Relaxed structures: InCuO

In InCuO, every O atom was replaced by S or Se. Each began in the structure of InCuO, and the atoms and the lattice relaxed within its symmetry.

InCuO (Pma2), unstable to distortion according to a learned potential, relaxed in rVV10 (VASP):
{"group": "Pma2", "cell": {"a": 6.593, "b": 3.839, "c": 8.705}, "sites": [["Cu", "2a", 0, 0, 0.0483], ["Cu", "2c", 0.25, 0.5334, 0.2101], ["In", "2a", 0, 0, 0.5224], ["In", "2c", 0.25, 0.5323, 0.8017], ["O", "2c", 0.25, 0.2394, 0.0365], ["O", "2c", 0.25, 0.8145, 0.381]]}
